Ti3TaNb2C6 (P-6m2)

This crystal was derived from VTaC2 (P-6; itself made from TaN by substitution) by replacing 66.7% of the Ta by Nb in an ordered pattern, then replacing V by Ti.

How was it computed?
PBEsol: plane-wave DFT (GPAW), gave the structure
PET-OMat-S: machine-learned potential, relaxed for itself
r2SCAN: meta-GGA DFT (VASP), at the PBEsol geometry

Computing times, on virtual CPUs of a shared server
Method | k-points | One run
PBEsol (GPAW) | 7×7×6 | 3.3 min on 2 CPUs
r2SCAN (VASP) | 7×7×6 | not given
PET-OMat-S | n/a | under 1 s on 1 CPU
One run is the wall time to compute the 12-atom cell from scratch, at fixed geometry with those k-points, plus any analysis of its bands, orbitals and charges, which differs between methods.

A machine-learned potential finds that this structure, once disturbed, distorts and gains at least 275 meV per atom. The density of states is a broadened average over interpolated bands, and can be 20% or more from the value at the Fermi level itself. The formation energy's elemental references include diamond-cubic C.

Where are the atoms?
data_Ti3TaNb2C6
_symmetry_space_group_name_H-M 'P-6m2'
_symmetry_Int_Tables_number 187
_cell_length_a 5.024
_cell_length_b 5.024
_cell_length_c 6.252
_cell_angle_alpha 90
_cell_angle_beta 90
_cell_angle_gamma 120
loop_
_atom_site_label
_atom_site_fract_x
_atom_site_fract_y
_atom_site_fract_z
C1 0.0038 0.5019 0.2472
Ti1 0 0 0.2497
Ti2 0.3333 0.6667 0
Nb1 0.6667 0.3333 0
Nb2 0.3333 0.6667 0.5
Ta1 0.6667 0.3333 0.5

What does the calculation predict?
Property | PBEsol | PET-OMat-S | r2SCAN
Formation energy (eV/atom) | −0.100 | −0.002 | n/a
Volume per atom (Å³) | 11.39 | 11.90 | n/a
Density of states within 0.4 eV of E_F (states/eV per atom) | 0.43 | n/a | 0.37

It has no band gap in PBEsol, and the states at the Fermi level are mainly Ti d and C p.

What is known of its stability?
At 0 K, PET-OMat-S finds it unstable, with imaginary vibration at the zone centre (down to 199i cm⁻¹).